Relaxed structures: GaAlNP

A uniaxial stress strained GaAlNP along [11-20]. Positive strain is tensile. Indices refer to the conventional cell of the ordered crystal (P3m1). The atoms and the rest of the lattice relaxed, so that the only stress is the imposed one.

GaAlNP (P3m1), -1% uniaxial strain along [11-20], relaxed in PBEsol (VASP):
{"group": "Cm", "cell": {"a": 6.09, "b": 3.465, "c": 5.824, "beta": 90.08}, "sites": [["Al", "2a", 0.1662, 0.5, 0.9546], ["Ga", "2a", 0.3323, 0, 0.5329], ["N", "2a", 0.1658, 0.5, 0.6306], ["P", "2a", 0.3357, 0, 0.1318]]}

GaAlNP (P3m1), -2% uniaxial strain along [11-20], relaxed in PBEsol (VASP):
{"group": "Cm", "cell": {"a": 6.12, "b": 3.43, "c": 5.829, "beta": 90.15}, "sites": [["Al", "2a", 0.1658, 0.5, 0.9544], ["Ga", "2a", 0.3311, 0, 0.5327], ["N", "2a", 0.165, 0.5, 0.6307], ["P", "2a", 0.3382, 0, 0.1322]]}

GaAlNP (P3m1), -3% uniaxial strain along [11-20], relaxed in PBEsol (VASP):
{"group": "Cm", "cell": {"a": 6.141, "b": 3.395, "c": 5.839, "beta": 90.25}, "sites": [["Al", "2a", 0.1656, 0.5, 0.9539], ["Ga", "2a", 0.3299, 0, 0.5325], ["N", "2a", 0.1641, 0.5, 0.6309], ["P", "2a", 0.3404, 0, 0.1327]]}

GaAlNP (P3m1), -3% uniaxial strain along [11-20], other dimensions held, relaxed in PBEsol (VASP):
{"group": "Cm", "cell": {"a": 6.063, "b": 3.395, "c": 5.817, "beta": 90.0}, "sites": [["Al", "2a", 0.1656, 0.5, 0.9536], ["Ga", "2a", 0.3317, 0, 0.5325], ["N", "2a", 0.1647, 0.5, 0.6304], ["P", "2a", 0.3379, 0, 0.1335]]}
